Relaxed structures: CaRuIrSi2

One point defect at a time was put into CaRuIrSi2: Ca vacancy; Si-on-Ru antisite; Ir vacancy. The perfect cell has 25 atoms. Its lattice was held, and the atoms relaxed.

CaRuIrSi2 (I-4m2), relaxed in PBEsol:
{"group": "I-4m2", "cell": {"a": 4.119, "c": 9.736}, "sites": [["Ca", "2a", 0, 0, 0], ["Ir", "2d", 0, 0.5, 0.75], ["Ru", "2c", 0, 0.5, 0.25], ["Si", "4e", 0, 0, 0.3699]]}

CaRuIrSi2 (I-4m2), relaxed in r2SCAN+SOC:
{"group": "I-4m2", "cell": {"a": 4.139, "c": 9.788}, "sites": [["Ca", "2a", 0, 0, 0], ["Ir", "2d", 0, 0.5, 0.75], ["Ru", "2c", 0, 0.5, 0.25], ["Si", "4e", 0, 0, 0.3686]]}

A neutral Ca vacancy in CaRuIrSi2 (I-4m2), 25-atom cell, relaxed in r2SCAN:
{"group": "I-4", "cell": {"a": 9.264, "c": 9.777}, "sites": [["Ca", "8g", 0.1006, 0.3012, 0.5], ["Ir", "2d", 0, 0.5, 0.75], ["Ir", "8g", 0.0997, 0.7999, 0.2517], ["Ru", "2c", 0, 0.5, 0.25], ["Ru", "8g", 0.0988, 0.801, 0.7499], ["Si", "4e", 0, 0, 0.3678], ["Si", "8g", 0.0998, 0.2983, 0.1317], ["Si", "8g", 0.1015, 0.2989, 0.8681]]}

A neutral Ca vacancy in CaRuIrSi2 (I-4m2), 25-atom cell, relaxed in PBEsol:
{"group": "I-4", "cell": {"a": 9.211, "c": 9.736}, "sites": [["Ca", "8g", 0.1003, 0.3012, 0.5], ["Ir", "2d", 0, 0.5, 0.75], ["Ir", "8g", 0.0997, 0.8, 0.2519], ["Ru", "2c", 0, 0.5, 0.25], ["Ru", "8g", 0.0989, 0.8009, 0.7494], ["Si", "4e", 0, 0, 0.3697], ["Si", "8g", 0.0996, 0.298, 0.1301], ["Si", "8g", 0.1011, 0.2986, 0.8697]]}

A neutral Ca vacancy in CaRuIrSi2 (I-4m2), 25-atom cell, relaxed in r2SCAN+SOC:
{"group": "I-4", "cell": {"a": 9.254, "c": 9.788}, "sites": [["Ca", "8g", 0.1006, 0.3012, 0.5], ["Ir", "2d", 0, 0.5, 0.75], ["Ir", "8g", 0.0997, 0.8, 0.2517], ["Ru", "2c", 0, 0.5, 0.25], ["Ru", "8g", 0.0988, 0.801, 0.7499], ["Si", "4e", 0, 0, 0.3682], ["Si", "8g", 0.0997, 0.2983, 0.1313], ["Si", "8g", 0.1015, 0.2989, 0.8684]]}

A neutral Si-on-Ru antisite in CaRuIrSi2 (I-4m2), 25-atom cell, relaxed in r2SCAN:
{"group": "I-4", "cell": {"a": 9.264, "c": 9.777}, "sites": [["Ca", "2a", 0, 0, 0], ["Ca", "8g", 0.0989, 0.2996, 0.5001], ["Ir", "2d", 0, 0.5, 0.75], ["Ir", "8g", 0.0991, 0.7966, 0.2495], ["Ru", "8g", 0.0997, 0.8004, 0.7499], ["Si", "2c", 0, 0.5, 0.25], ["Si", "4e", 0, 0, 0.3706], ["Si", "8g", 0.1001, 0.3001, 0.8694], ["Si", "8g", 0.1037, 0.2928, 0.1253]]}

A neutral Si-on-Ru antisite in CaRuIrSi2 (I-4m2), 25-atom cell, relaxed in PBEsol:
{"group": "I-4", "cell": {"a": 9.211, "c": 9.736}, "sites": [["Ca", "2a", 0, 0, 0], ["Ca", "8g", 0.0987, 0.2999, 0.4999], ["Ir", "2d", 0, 0.5, 0.75], ["Ir", "8g", 0.099, 0.7966, 0.2496], ["Ru", "8g", 0.0996, 0.8004, 0.7498], ["Si", "2c", 0, 0.5, 0.25], ["Si", "4e", 0, 0, 0.3721], ["Si", "8g", 0.1002, 0.3, 0.8705], ["Si", "8g", 0.1038, 0.2926, 0.1238]]}

A neutral Si-on-Ru antisite in CaRuIrSi2 (I-4m2), 25-atom cell, relaxed in r2SCAN+SOC:
{"group": "I-4", "cell": {"a": 9.254, "c": 9.788}, "sites": [["Ca", "2a", 0, 0, 0], ["Ca", "8g", 0.0989, 0.2996, 0.5001], ["Ir", "2d", 0, 0.5, 0.75], ["Ir", "8g", 0.0991, 0.7967, 0.2494], ["Ru", "8g", 0.0998, 0.8004, 0.7499], ["Si", "2c", 0, 0.5, 0.25], ["Si", "4e", 0, 0, 0.3705], ["Si", "8g", 0.1001, 0.3001, 0.8695], ["Si", "8g", 0.1036, 0.2931, 0.1251]]}

A neutral Ir vacancy in CaRuIrSi2 (I-4m2), 25-atom cell, relaxed in r2SCAN:
{"group": "I-4", "cell": {"a": 9.264, "c": 9.777}, "sites": [["Ca", "2a", 0, 0, 0], ["Ca", "8g", 0.0994, 0.302, 0.5043], ["Ir", "8g", 0.1004, 0.7995, 0.2514], ["Ru", "2c", 0, 0.5, 0.25], ["Ru", "8g", 0.1008, 0.8003, 0.7502], ["Si", "4e", 0, 0, 0.3706], ["Si", "8g", 0.0984, 0.3015, 0.129], ["Si", "8g", 0.0998, 0.2996, 0.8632]]}

A neutral Ir vacancy in CaRuIrSi2 (I-4m2), 25-atom cell, relaxed in PBEsol:
{"group": "I-4", "cell": {"a": 9.211, "c": 9.736}, "sites": [["Ca", "2d", 0, 0.5, 0.75], ["Ca", "8g", 0.0998, 0.8011, 0.2536], ["Ir", "8g", 0.1011, 0.2994, 0.001], ["Ru", "2a", 0, 0, 0], ["Ru", "8g", 0.1011, 0.3012, 0.5006], ["Si", "4f", 0, 0.5, 0.1215], ["Si", "8g", 0.0979, 0.8017, 0.8769], ["Si", "8g", 0.0985, 0.8027, 0.6128]]}

A neutral Ir vacancy in CaRuIrSi2 (I-4m2), 25-atom cell, relaxed in r2SCAN+SOC:
{"group": "I-4", "cell": {"a": 9.254, "c": 9.788}, "sites": [["Ca", "2a", 0, 0, 0], ["Ca", "8g", 0.0994, 0.3019, 0.5043], ["Ir", "8g", 0.1005, 0.7994, 0.2514], ["Ru", "2c", 0, 0.5, 0.25], ["Ru", "8g", 0.1009, 0.8006, 0.7502], ["Si", "4e", 0, 0, 0.3709], ["Si", "8g", 0.0983, 0.3015, 0.1287], ["Si", "8g", 0.0996, 0.2999, 0.8631]]}
